Relaxed structures: BaHfO2F2

In BaHfO2F2, every Ba atom was replaced by Ca, Sr or Pb. Each began in the structure of BaHfO2F2, and the atoms and the lattice relaxed within its symmetry.

BaHfO2F2 (R3m), unstable to distortion according to a learned potential, relaxed in PBE (Quantum ESPRESSO):
{"group": "R3m", "cell": {"a": 3.888, "c": 20.597}, "sites": [["Ba", "3a", 0, 0, 0.255], ["F", "3a", 0, 0, 0.1115], ["F", "3a", 0, 0, 0.8492], ["Hf", "3a", 0, 0, 0.741], ["O", "3a", 0, 0, 0.3972], ["O", "3a", 0, 0, 0.6461]]}

CaHfO2F2 (R3m), relaxed in PBE (Quantum ESPRESSO):
{"group": "R3m", "cell": {"a": 3.721, "c": 18.845}, "sites": [["Ca", "3a", 0, 0, 0.7454], ["F", "3a", 0, 0, 0.1395], ["F", "3a", 0, 0, 0.8807], ["Hf", "3a", 0, 0, 0.2613], ["O", "3a", 0, 0, 0.3652], ["O", "3a", 0, 0, 0.608]]}

SrHfO2F2 (R3m), held on the lattice of BaHfO2F2, relaxed in PBE (Quantum ESPRESSO):
{"group": "R3m", "cell": {"a": 3.888, "c": 20.597}, "sites": [["F", "3a", 0, 0, 0.1119], ["F", "3a", 0, 0, 0.8572], ["Hf", "3a", 0, 0, 0.7379], ["O", "3a", 0, 0, 0.3944], ["O", "3a", 0, 0, 0.6428], ["Sr", "3a", 0, 0, 0.2559]]}
